Computed properties of Lu2Sc3In2N7 (R3m)

This crystal was derived from Y2Sc3In2N7 (R3m; itself made from ScN by substitution) by replacing Y by Lu.

r2SCAN: meta-GGA DFT (our DFT code), gave the structure
HSE06: hybrid DFT (our DFT code), at the r2SCAN geometry
PBEsol: plane-wave DFT (our DFT code), relaxed for itself

Computing times, on virtual CPUs of a shared AMD EPYC server
Method | k-points | One run
r2SCAN (our DFT code) | 9×9×9 | 3.6 min on 1 CPU
PBEsol (our DFT code) | 9×9×9 | 2.4 min on 1 CPU
r2SCAN+D3(BJ)+SOC (our DFT code) | 9×9×9 | 3.7 min on 4 CPUs
mTASK (VASP) | 9×9×9 | not given
HSE06 (our DFT code) | 5×5×5 | 1.9 min on 4 CPUs
RS-DDH+SOC (our DFT code) | 5×5×5 | 3.3 min on 16 CPUs
One run is the wall time to compute the 14-atom cell from scratch, at fixed geometry with those k-points, plus any analysis of its bands, orbitals and charges, which differs between methods. One run of RS-DDH+SOC (our DFT code) leaves out the run for its permittivity.

Property | r2SCAN | HSE06 | PBEsol
Band gap (eV) | 0.95 | 1.62 | 0.50
Formation energy (eV/atom) | −1.488 | n/a | −1.359
Volume per atom (Å³) | 12.29 | n/a | 12.09
Mean static permittivity | 44.0 | n/a | n/a
Bulk modulus (GPa) | n/a | n/a | 195
Harmonic-mean electron mass (m_e) | 0.471 | n/a | 0.404

In r2SCAN the gap is indirect; the valence edge is mainly N p; the conduction edge is mainly Sc d and Lu d.

At 0 K, r2SCAN finds no imaginary vibration at the zone centre.

The crystal is trigonal (R3m). Its primitive cell in POSCAR format:
Lu2Sc3In2N7
1.0
-1.6392 -2.8392 0
3.2784 0 0
-1.6392 0.9464 18.484
N Sc Lu In
7 3 2 2
Direct
0.357 0.714 0.071
0.07 0.14 0.2101
0.7863 0.5726 0.3588
0.4985 0.9971 0.4956
0.2142 0.4284 0.6426
0.9292 0.8583 0.7875
0.6448 0.2896 0.9344
0.0004 0.0009 0.0013
0.7134 0.4269 0.1403
0.143 0.2859 0.4289
0.4281 0.8563 0.2844
0.5717 0.1434 0.715
0.8564 0.7128 0.5691
0.287 0.574 0.8609

Lu has 6 N at 2.32 to 2.34 Å; Sc has 6 N at 2.26 to 2.29 Å; In has 6 N at 2.33 Å.